Computed properties of Cs2Ge2Se5 (P21/c)

Cs2Ge2Se5 was modelled from K2Ge2Se5 (P21/c) by replacing K by Cs.

Method
The geometry is from HSE06 (our DFT code, 420 eV cutoff) under symmetry constraints. Values from r2SCAN (our DFT code) follow a separate relaxation.

Computing times, on virtual CPUs of a shared AMD EPYC server
Method | k-points | One run
HSE06 (our DFT code) | 2×2×1 | 1.7 min on 16 CPUs
HSE06 (VASP) | 2×2×1 | not given
r2SCAN (our DFT code) | 2×2×1 | 89 s on 16 CPUs
rMGGAC (VASP) | 2×2×1 | not given
r2SCAN+rVV10 (our DFT code) | 2×2×1 | 37 s on 16 CPUs
HISS (our DFT code) | 2×2×1 | 3.8 min on 16 CPUs
One run is the wall time to compute the 72-atom cell from scratch, at fixed geometry with those k-points, plus any analysis of its bands, orbitals and charges, which differs between methods. Semilocal runs correct the energies, forces and stresses of HISS (our DFT code) for a coarse k-mesh, and a single run's time leaves them out.

Structure
data_Cs2Ge2Se5
_symmetry_space_group_name_H-M 'P21/c'
_symmetry_Int_Tables_number 14
_cell_length_a 10.532
_cell_length_b 10.839
_cell_length_c 25.408
_cell_angle_alpha 90
_cell_angle_beta 93.87
_cell_angle_gamma 90
loop_
_atom_site_label
_atom_site_fract_x
_atom_site_fract_y
_atom_site_fract_z
Cs1 0.1595 0.8599 0.1577
Cs2 0.3055 0.3385 0.257
Cs3 0.4113 0.4874 0.1021
Cs4 0.2938 0.3864 0.4912
Ge1 0.1641 0.0408 0.3758
Ge2 0.7197 0.2411 0.1875
Ge3 0.7299 0.2643 0.037
Ge4 0.0369 0.2483 0.1241
Se1 0.3727 0.796 0.0406
Se2 0.068 0.6645 0.3034
Se3 0.0479 0.4666 0.1313
Se4 0.9397 0.1824 0.0416
Se5 0.1628 0.2494 0.3721
Se6 0.7308 0.4836 0.0413
Se7 0.6124 0.1792 0.1058
Se8 0.2432 0.1836 0.1299
Se9 0.6127 0.1694 0.2562
Se10 0.7171 0.4616 0.1938

Properties
Band gap (eV): HSE06 gives 2.95, r2SCAN gives 2.35
Formation energy (eV/atom): HSE06 gives −0.822, r2SCAN gives −0.851
Volume per atom (Å³): HSE06 gives 40.20, r2SCAN gives 39.01

In HSE06 the gap is direct; the valence edge is mainly Se p; the conduction edge is mainly Se p and Ge s. Local-orbital vdW-DF-C09 in the program SIESTA disagrees on the band gap, giving 1.55 eV.

Experiment
A sample of this composition has been made, with a cell that fits C2/c (Klepp et al., 1999).

Stability
At 0 K, PBEsol in our DFT code finds a vibration that is very soft or unstable.